Crystal record: WVS3Te (Pmn21)

The starting structure is that of WS2 (P6_3/mmc), with 1/2 of the W replaced by V and 1/4 of the S replaced by Te in one ordered arrangement.

Method
We optimised the atoms and lattice with plane-wave PBE+D3(BJ) in VASP, keeping the symmetry.

Computing times, on virtual CPUs of a shared server
Method | k-points | One run
PBE+D3(BJ) (VASP) | 11×6×3 | 2.8 min on 4 CPUs
One run is the wall time to compute the 12-atom cell from scratch, at fixed geometry with those k-points, plus any analysis of its bands, orbitals and charges, which differs between methods.

The density of states is a broadened average over interpolated bands, and can be 20% or more from the value at the Fermi level itself. The orbitals' densities at the program's own Fermi level add up to more than the PBE+D3(BJ) density of states. Two such values in three are over 10% too low, and some by half. The formation energy's elemental references include the S8 molecule.

Properties
Property | PBE+D3(BJ)
Formation energy (eV/atom) | −0.742
Volume per atom (Å³) | 18.70
Density of states within 0.4 eV of E_F (states/eV per atom) | 0.49

It has no band gap in PBE+D3(BJ), and the states at the Fermi level are mainly V d and W d.

Structure
The crystal is orthorhombic (Pmn21). Its primitive cell in fractional coordinates:
a, b, c = 3.245, 5.59, 12.369 Å; α, β, γ = 90°, 90°, 90°
S 0.5 0.5641 0.3789
S 0 0.4359 0.8789
S 0.5 0.5654 0.1343
S 0 0.4346 0.6343
S 0 0.0815 0.3708
S 0.5 0.9185 0.8708
V 0.5 0.5792 0.7566
V 0 0.4208 0.2566
Te 0 0.0793 0.1025
Te 0.5 0.9207 0.6025
W 0 0.1081 0.7569
W 0.5 0.8919 0.2569